Computed properties of SrPbRu2O6 (Pmma)

SrPbRu2O6 was built from SrPbRu2O6 (Imm2; itself made from SrRuO3 by substitution) by rearranging the Sr and Pb atoms into a pattern of space group Pmma.

Method
The geometry is from PBE (our DFT code, 420 eV cutoff) under symmetry constraints. Single-point runs followed with r2SCAN+rVV10 (our DFT code) and LDA (VASP). Values from the machine-learned potential MACE-MPA-0 follow a separate relaxation.

Computing times, on virtual CPUs of a shared Intel Xeon (Granite Rapids) server
Method | k-points | One run
PBE (our DFT code) | 6×6×4 | 1.8 min on 6 CPUs
LDA (VASP) | 6×6×4 | not given
r2SCAN+rVV10 (our DFT code) | 6×6×4 | 2.1 min on 8 CPUs
HSE06 (our DFT code) | 3×3×2 | 3.4 min on 16 CPUs
MACE-MPA-0 | n/a | under 1 s on 1 CPU
One run is the wall time to compute the 20-atom cell from scratch, at fixed geometry with those k-points, plus any analysis of its bands, orbitals and charges, which differs between methods.

The density of states is a broadened average over interpolated bands, and can be 20% or more from the value at the Fermi level itself. The spins were started parallel, and another order may lie lower.

Properties
Property | PBE | MACE-MPA-0 | r2SCAN+rVV10 | LDA
Formation energy (eV/atom) | −1.357 | −1.505 | n/a | n/a
Spin moment per atom (μB) | 0.38 | n/a | 0.40 | 0.24
Volume per atom (Å³) | 12.54 | 12.65 | n/a | n/a
Density of states within 0.4 eV of E_F (states/eV per atom) | 0.51 | n/a | 0.32 | 0.73

It has no band gap in PBE, and the states at the Fermi level are mainly Ru d and O p.

Stability
At 0 K, PBE finds it unstable, with imaginary vibration at the zone centre (down to 52i cm⁻¹). In PBE another ordering, of space group Imm2, lies 2 meV/atom lower.

Structure
Orthorhombic, Pmma (No. 51), with a = 7.904 Å, b = 5.587 Å, c = 5.680 Å
O 8l (0.038, 0.252, 0.748), 2f (1/4, 1/2, 0.066), 2e (1/4, 0, 0.432)
Sr 2f (1/4, 1/2, 0.502)
Pb 2e (3/4, 0, 0.012)
Ru 2c (0, 0, 1/2), 2b (0, 1/2, 0)